Crystal record: Cu5S4Te (Cm)

This crystal was modelled from Zn5S4Te (R3m; itself made from ZnS by substitution) by replacing Zn by Cu.

PBEsol: plane-wave DFT (Quantum ESPRESSO), gave the structure
PET-MAD-S 1.6: machine-learned potential, relaxed for itself

Computing times, on virtual CPUs of a shared server
Method | k-points | One run
PBEsol (Quantum ESPRESSO) | 10×10×2 | 5.3 min on 8 CPUs
r2SCAN+D4 (VASP) | 10×10×2 | not given
PET-MAD-S 1.6 | n/a | under 1 s on 1 CPU
One run is the wall time to compute the 10-atom cell from scratch, at fixed geometry with those k-points, plus any analysis of its bands, orbitals and charges, which differs between methods.

The density of states is a broadened average over interpolated bands, and can be 20% or more from the value at the Fermi level itself. The formation energy's elemental references include the S8 molecule.

The crystal is monoclinic (Cm). Its primitive cell in POSCAR format:
Cu5S4Te
1.0
1.8267 3.1832 -0.013
3.6701 -0.0096 -0.013
-1.7776 -1.0263 -15.406
S Cu Te
4 5 1
Direct
0.0531 0.0531 0.1579
0.4487 0.4487 0.3455
0.8435 0.8435 0.5336
0.6572 0.6572 0.9687
0.0061 0.0061 0.0131
0.4015 0.4015 0.2014
0.797 0.797 0.3888
0.1905 0.1905 0.5731
0.6074 0.6074 0.8286
0.245 0.245 0.7394

At 0 K, PET-MAD-S 1.6 finds no imaginary vibration in a supercell of 40 atoms.

Property | PBEsol | PET-MAD-S 1.6
Formation energy (eV/atom) | −0.170 | −0.252
Volume per atom (Å³) | 18.04 | 18.52
Bulk modulus (GPa) | n/a | 85
Density of states at E_F (states/eV per atom) | 0.74 | n/a

It has no band gap in PBEsol, and the states at the Fermi level are mainly Cu d and S p.